Relaxed structures: Hf2ZrTaSi2

Films of Hf2ZrTaSi2 with (110) faces were cut to different thicknesses. Each has the bulk's composition, and bare surfaces. Indices refer to the conventional cell of the ordered crystal (Fmm2). The in-plane lattice was held at the bulk's, and all atoms relaxed.

Hf2ZrTaSi2 (Fmm2), relaxed in PBEsol:
{"group": "Fmm2", "cell": {"a": 5.155, "b": 8.978, "c": 9.142}, "sites": [["Hf", "8c", 0, 0.1597, 0.4994], ["Si", "8b", 0.25, 0.25, 0.2517], ["Ta", "4a", 0, 0, 0.8423], ["Zr", "4a", 0, 0, 0.1555]]}

The (110) surface of Hf2ZrTaSi2 (Fmm2), 4.5 Å film, relaxed in r2SCAN:
12
Lattice="9.207 0 0 0 5.2118 0 0 0 16.6635" pbc="T T F"
Hf 9.168 2.712 6.901
Si 2.115 1.144 6.974
Zr 3.146 3.807 7.089
Si 6.998 1.2 7.18
Ta 6.221 3.824 7.52
Hf 4.576 1.259 8.235
Hf 9.179 0.076 8.429
Ta 1.618 2.723 9.144
Si 2.395 0.135 9.484
Zr 7.75 2.74 9.574
Si 6.718 0.191 9.689
Hf 4.564 3.835 9.762

The (110) surface of Hf2ZrTaSi2 (Fmm2), 4.5 Å film, relaxed in PBEsol:
12
Lattice="9.1424 0 0 0 5.1762 0 0 0 16.6635" pbc="T T F"
Hf 9.11 2.72 6.917
Si 2.106 1.128 6.999
Zr 3.128 3.773 7.117
Si 6.946 1.191 7.179
Ta 6.168 3.802 7.516
Hf 4.541 1.244 8.247
Hf 9.112 0.082 8.416
Ta 1.597 2.7 9.147
Si 2.375 0.134 9.485
Zr 7.699 2.729 9.546
Si 6.677 0.198 9.664
Hf 4.538 3.782 9.747

The (110) surface of Hf2ZrTaSi2 (Fmm2), 6.7 Å film, relaxed in r2SCAN:
18
Lattice="9.207 0 0 0 5.2118 0 0 0 18.8987" pbc="T T F"
Hf 9.205 2.582 6.717
Si 6.829 1.239 7.048
Si 2.289 1.293 7.158
Zr 3.195 3.876 7.249
Ta 6.104 3.846 7.44
Hf 9.187 5.191 7.919
Hf 4.614 1.373 8.642
Si 2.28 0.021 9.449
Si 6.903 0.021 9.449
Ta 1.506 2.627 9.449
Zr 7.742 2.627 9.449
Hf 4.614 3.881 10.257
Hf 9.187 0.063 10.98
Ta 6.104 1.409 11.458
Zr 3.195 1.379 11.65
Si 2.289 3.962 11.741
Si 6.829 4.015 11.851
Hf 9.205 2.673 12.182

The (110) surface of Hf2ZrTaSi2 (Fmm2), 6.7 Å film, relaxed in PBEsol:
18
Lattice="9.1424 0 0 0 5.1762 0 0 0 18.8987" pbc="T T F"
Hf 9.14 2.584 6.75
Si 6.775 1.226 7.06
Si 2.281 1.282 7.161
Zr 3.177 3.849 7.271
Ta 6.056 3.813 7.453
Hf 9.123 5.171 7.929
Hf 4.579 1.368 8.65
Si 2.267 0.021 9.449
Si 6.853 0.021 9.449
Ta 1.499 2.609 9.449
Zr 7.686 2.609 9.449
Hf 4.579 3.85 10.248
Hf 9.123 0.048 10.97
Ta 6.056 1.405 11.446
Zr 3.177 1.37 11.628
Si 2.281 3.937 11.737
Si 6.775 3.993 11.839
Hf 9.14 2.634 12.148

The (110) surface of Hf2ZrTaSi2 (Fmm2), 8.9 Å film, relaxed in r2SCAN:
24
Lattice="9.207 0 0 0 5.2118 0 0 0 21.134" pbc="T T F"
Hf 9.181 2.634 6.71
Si 2.246 1.281 7.043
Si 6.873 1.278 7.02
Zr 3.157 3.876 7.201
Ta 6.155 3.866 7.455
Hf 9.169 5.205 7.967
Hf 4.614 1.32 8.461
Ta 1.469 2.646 9.343
Si 2.3 0.032 9.411
Zr 7.766 2.627 9.455
Si 6.894 0.035 9.557
Hf 4.624 3.846 10.092
Hf 0.02 0.116 11.042
Si 2.291 3.927 11.577
Zr 3.163 1.335 11.679
Si 6.904 3.93 11.723
Ta 6.073 1.316 11.791
Hf 0.01 2.642 12.673
Hf 4.566 3.969 13.167
Ta 1.552 0.096 13.679
Zr 7.76 0.086 13.933
Si 2.269 2.684 14.113
Si 6.85 2.681 14.091
Hf 4.578 1.328 14.424

The (110) surface of Hf2ZrTaSi2 (Fmm2), 8.9 Å film, relaxed in PBEsol:
24
Lattice="9.1424 0 0 0 5.1762 0 0 0 21.134" pbc="T T F"
Hf 9.12 2.624 6.742
Si 2.244 1.263 7.068
Si 6.812 1.258 7.052
Zr 3.151 3.844 7.235
Ta 6.101 3.835 7.476
Hf 9.106 0.005 7.972
Hf 4.574 1.319 8.493
Ta 1.463 2.622 9.349
Si 2.283 0.031 9.417
Zr 7.712 2.618 9.455
Si 6.841 0.052 9.552
Hf 4.59 3.819 10.104
Hf 0.019 0.116 11.03
Si 2.27 3.883 11.582
Zr 3.14 1.317 11.679
Si 6.854 3.904 11.717
Ta 6.034 1.313 11.785
Hf 0.003 2.616 12.641
Hf 4.535 3.93 13.162
Ta 1.53 0.1 13.658
Zr 7.722 0.091 13.899
Si 2.24 2.677 14.081
Si 6.815 2.672 14.066
Hf 4.549 1.311 14.392
